Relaxed structures: Ta2NbVO10

In Ta2NbVO10, a fraction x of the Ta atoms was replaced by Sb. Every composition used one cell of 14 atoms with 2 of these sites, and the atoms and the lattice relaxed.

Ta2NbVO10 (Pm), relaxed in PBE (CP2K):
{"group": "Pm", "cell": {"a": 5.615, "b": 3.524, "c": 11.95, "beta": 90.77}, "sites": [["Nb", "1b", 0.8558, 0.5, 0.8637], ["O", "1a", 0.2273, 0, 0.6112], ["O", "1a", 0.2292, 0, 0.13], ["O", "1a", 0.7291, 0, 0.8921], ["O", "1a", 0.7787, 0, 0.3786], ["O", "1b", 0.0295, 0.5, 0.002], ["O", "1b", 0.1064, 0.5, 0.7681], ["O", "1b", 0.3977, 0.5, 0.2638], ["O", "1b", 0.5009, 0.5, 0.4967], ["O", "1b", 0.6045, 0.5, 0.7306], ["O", "1b", 0.9, 0.5, 0.2218], ["Ta", "1b", 0.3457, 0.5, 0.6402], ["Ta", "1b", 0.6512, 0.5, 0.3563], ["V", "1b", 0.144, 0.5, 0.145]]}

TaSbNbVO10 (Pm), relaxed in PBE (CP2K):
{"group": "Pm", "cell": {"a": 5.223, "b": 3.503, "c": 12.433, "beta": 90.7}, "sites": [["Nb", "1b", 0.8984, 0.5, 0.8598], ["O", "1a", 0.1968, 0, 0.1414], ["O", "1a", 0.2491, 0, 0.6259], ["O", "1a", 0.7524, 0, 0.8809], ["O", "1a", 0.7914, 0, 0.3648], ["O", "1b", 0.0408, 0.5, 0.0047], ["O", "1b", 0.1971, 0.5, 0.7866], ["O", "1b", 0.2723, 0.5, 0.2895], ["O", "1b", 0.5202, 0.5, 0.5004], ["O", "1b", 0.6929, 0.5, 0.7157], ["O", "1b", 0.7902, 0.5, 0.194], ["Sb", "1b", 0.6114, 0.5, 0.3469], ["Ta", "1b", 0.3914, 0.5, 0.6422], ["V", "1b", 0.0956, 0.5, 0.1471]]}

Sb2NbVO10 (Pm), unstable to distortion according to a learned potential, relaxed in PBE (CP2K):
{"group": "Pm", "cell": {"a": 5.011, "b": 3.472, "c": 12.573, "beta": 90.28}, "sites": [["Nb", "1b", 0.8966, 0.5, 0.8604], ["O", "1a", 0.2063, 0, 0.1417], ["O", "1a", 0.2066, 0, 0.6203], ["O", "1a", 0.7396, 0, 0.8822], ["O", "1a", 0.7905, 0, 0.3545], ["O", "1b", 0.0347, 0.5, 0.0046], ["O", "1b", 0.2304, 0.5, 0.7968], ["O", "1b", 0.2398, 0.5, 0.2961], ["O", "1b", 0.5651, 0.5, 0.5039], ["O", "1b", 0.7401, 0.5, 0.711], ["O", "1b", 0.7705, 0.5, 0.1896], ["Sb", "1b", 0.3944, 0.5, 0.6448], ["Sb", "1b", 0.5967, 0.5, 0.3481], ["V", "1b", 0.0887, 0.5, 0.1461]]}
